Relaxed structures: MoWSe4

One point defect at a time was put into MoWSe4: Se vacancy (next to 3 Mo); W vacancy; Se interstitial. The perfect cell has 24 atoms. Its lattice was held, and the atoms relaxed.

A neutral Se vacancy (next to 3 Mo) in MoWSe4 (P-6m2), 24-atom cell, relaxed in PBE+D3(BJ) (VASP):
{"group": "P3m1", "cell": {"a": 6.559, "c": 12.759}, "sites": [["Mo", "1b", "1/3", "2/3", 0.251], ["Mo", "3d", 0.3236, 0.1618, 0.2505], ["Se", "1a", 0, 0, 0.1181], ["Se", "1b", "1/3", "2/3", 0.617], ["Se", "1b", "1/3", "2/3", 0.8814], ["Se", "3d", 0.0012, 0.5006, 0.3815], ["Se", "3d", 0.3325, 0.1663, 0.6169], ["Se", "3d", 0.3336, 0.1668, 0.8815], ["Se", "3d", 0.503, 0.0059, 0.121], ["W", "1a", 0, 0, 0.7495], ["W", "3d", 0.5001, 0.0002, 0.7491]]}

A neutral W vacancy in MoWSe4 (P-6m2), 24-atom cell, spin-polarized, relaxed in PBE+D3(BJ) (VASP):
{"group": "P-6m2", "cell": {"a": 6.559, "c": 12.759}, "sites": [["Mo", "1c", "1/3", "2/3", 0], ["Mo", "3j", 0.3336, 0.1668, 0], ["Se", "2g", 0, 0, 0.131], ["Se", "2h", "1/3", "2/3", 0.3715], ["Se", "6n", 0.0001, 0.5, 0.1315], ["Se", "6n", 0.3275, 0.1638, 0.3692], ["W", "3k", 0.5048, 0.0096, 0.5]]}
